Magnetic moments of HoFe6Ga6 (Immm)

The starting structure is Materials Project mp-1104739.

Method
VASP relaxed the atoms and the lattice in PBE, with PBE PAW potentials (Fe_pv, Ga_d, Ho_3), a 520 eV cutoff, Gaussian smearing of 0.1 eV and 6×6×6 k-points along the computed cell's own vectors. The spins are collinear and spin–orbit coupling is left out, so no moment has an orbital part. An atom's moment is the part within a sphere round it, so the atoms' moments needn't add up to the cell's. In a test, such moments on V to Ni lay typically 0.2 to 0.4 μB from measured ordered moments. In a test, a search of spin orders like the one below ended with antiparallel spins for three in four known antiferromagnets, and with parallel ones for seven in eight ferromagnets.

Computing times, on virtual CPUs of a shared server
Method | k-points | Work | Runs | Total CPU time
PBE (VASP) | 6×6×6 | 1 cell of 13 atoms, relaxed | 6 | 6.4 h
A total includes any relaxation, mostly from another method's geometry, and further runs for band edges, spin states, other properties or references, whose cells and meshes can differ.

The 4f electrons of Ho are frozen in the core, as in Ho³⁺, so no computed moment includes theirs. By Hund's rules the free ion has 10 μB, from spin and orbit together, and a crystal's field can lower that. The PBE formation energy is against the pure elements, each relaxed by the same method, and has no fitted corrections. In a test on known compounds, such values lay typically 0.05 eV per atom from measured enthalpies, and over 0.18 in one case of ten. It doesn't show whether the crystal is stable against other compounds.

Results
Property | Method and value
Net spin moment of the 13-atom cell, without the 4f electrons of Ho | PBE gives 10.93 μB
Formation energy | PBE gives −0.315 eV/atom
Volume | PBE gives 14.20 Å³ per atom

In PBE the state given has parallel spins, and no gap or one of under 0.1 eV. Its spins started with sizes of 3 μB on Fe. The crystal was first relaxed from a start with parallel spins, and two other patterns of signs were then tried at that geometry. The first state is the one given. The nearest other had antiparallel spins that cancel, and lay 23 meV per atom of Fe above it. An order that wasn't tried may lie lower. The relaxation kept the symmetry of the atoms and their starting spins. Any distortions of under 0.02 Å were then averaged out.

Structure
The crystal is orthorhombic, Immm (No. 71), with a = 5.023 Å, b = 8.497 Å, c = 8.649 Å. These and the sites are of the conventional cell, and the computed one has 13 atoms.

Element | Site | Position | Spin moment in PBE, without the 4f electrons of Ho (μB)
Fe | 8k | 1/4, 1/4, 1/4 | 1.92
Fe | 4h | 1/2, 0.2432, 0 | 1.97
Ga | 4j | 1/2, 0, 0.1831 | −0.07
Ga | 4i | 0, 0, 0.3440 | −0.06
Ga | 4g | 0, 0.3323, 0 | −0.05
Ho | 2a | 0, 0, 0 | −0.22